Relaxed structures: IrGe

The outermost plane of Ge on both faces of a (001) film of IrGe was replaced by Si, Ga or Pb. The film has 12 atoms in its cell. They relaxed, at the in-plane lattice that an earlier step gave it.

A (001) film of IrGe, about 9 Å thick, relaxed in PBEsol (Quantum ESPRESSO):
12
Lattice="5.5543 0 0 0 3.5614 0 0 0 21.3936" pbc="T T F"
Ge 4.393 2.671 6.717
Ir 2.808 0.89 7.393
Ir 0.079 0.89 7.8
Ge 1.669 2.671 8.637
Ge 3.908 0.89 9.607
Ir 5.55 2.671 10.476
Ir 2.773 2.671 10.918
Ge 1.131 0.89 11.786
Ge 4.446 2.671 12.756
Ir 2.856 0.89 13.593
Ir 0.031 0.89 14.001
Ge 1.616 2.671 14.676

A (001) film of IrGe, about 9 Å thick, with Si for the outermost Ge, relaxed in PBEsol (Quantum ESPRESSO):
12
Lattice="5.5543 0 0 0 3.5614 0 0 0 20.9951" pbc="T T F"
Si 4.364 2.671 6.732
Ir 2.854 0.89 7.19
Ir 0.06 0.89 7.534
Ge 1.645 2.671 8.426
Ge 3.942 0.89 9.417
Ir 5.542 2.671 10.304
Ir 2.765 2.671 10.691
Ge 1.165 0.89 11.578
Ge 4.422 2.671 12.569
Ir 2.837 0.89 13.462
Ir 0.077 0.89 13.805
Si 1.587 2.671 14.264

A (001) film of IrGe, about 9 Å thick, with Ga for the outermost Ge, relaxed in PBEsol (Quantum ESPRESSO):
12
Lattice="5.5543 0 0 0 3.5614 0 0 0 20.9951" pbc="T T F"
Ga 4.393 2.671 6.546
Ir 2.805 0.89 7.218
Ir 0.108 0.89 7.642
Ge 1.653 2.671 8.434
Ge 3.909 0.89 9.405
Ir 5.538 2.671 10.287
Ir 2.761 2.671 10.708
Ge 1.131 0.89 11.59
Ge 4.43 2.671 12.561
Ir 2.885 0.89 13.354
Ir 0.028 0.89 13.777
Ga 1.616 2.671 14.45

A (001) film of IrGe, about 9 Å thick, with Pb for the outermost Ge, relaxed in PBEsol (Quantum ESPRESSO):
12
Lattice="5.5543 0 0 0 3.5614 0 0 0 20.9951" pbc="T T F"
Pb 4.547 2.671 5.805
Ir 2.824 0.89 7.275
Ir 0.041 0.89 7.694
Ge 1.602 2.671 8.374
Ge 3.869 0.89 9.436
Ir 5.524 2.671 10.264
Ir 2.747 2.671 10.731
Ge 1.092 0.89 11.559
Ge 4.38 2.671 12.621
Ir 2.818 0.89 13.301
Ir 0.046 0.89 13.72
Pb 1.769 2.671 15.19
